Relaxed structures: MnCoNi2

A uniaxial stress strained MnCoNi2 along [100]. Positive strain is tensile. Indices refer to the conventional cell of the ordered crystal (Pmmm). On the tetragonal axes of the simpler crystal in which Mn and Co aren't told apart, [100] is of the type <100>. The atoms and the rest of the lattice relaxed, so that the only stress is the imposed one.

MnCoNi2 (Pmmm), -1% uniaxial strain along [100], spin-polarized, relaxed in PBEsol:
{"group": "Pmmm", "cell": {"a": 2.437, "b": 3.524, "c": 4.937}, "sites": [["Co", "1a", 0, 0, 0], ["Mn", "1c", 0, 0, 0.5], ["Ni", "2t", 0.5, 0.5, 0.2449]]}

MnCoNi2 (Pmmm), -0.5% uniaxial strain along [100], spin-polarized, relaxed in PBEsol:
{"group": "Pmmm", "cell": {"a": 2.449, "b": 3.515, "c": 4.939}, "sites": [["Co", "1a", 0, 0, 0], ["Mn", "1c", 0, 0, 0.5], ["Ni", "2t", 0.5, 0.5, 0.2449]]}

MnCoNi2 (Pmmm), +0.5% uniaxial strain along [100], spin-polarized, relaxed in PBEsol:
{"group": "Pmmm", "cell": {"a": 2.474, "b": 3.495, "c": 4.943}, "sites": [["Co", "1a", 0, 0, 0], ["Mn", "1c", 0, 0, 0.5], ["Ni", "2t", 0.5, 0.5, 0.2448]]}

MnCoNi2 (Pmmm), +1% uniaxial strain along [100], spin-polarized, relaxed in PBEsol:
{"group": "Pmmm", "cell": {"a": 2.486, "b": 3.486, "c": 4.944}, "sites": [["Co", "1a", 0, 0, 0], ["Mn", "1c", 0, 0, 0.5], ["Ni", "2t", 0.5, 0.5, 0.2447]]}

MnCoNi2 (Pmmm), +1% uniaxial strain along [100], other dimensions held, spin-polarized, relaxed in PBEsol:
{"group": "Pmmm", "cell": {"a": 2.486, "b": 3.505, "c": 4.941}, "sites": [["Co", "1a", 0, 0, 0], ["Mn", "1c", 0, 0, 0.5], ["Ni", "2t", 0.5, 0.5, 0.2447]]}
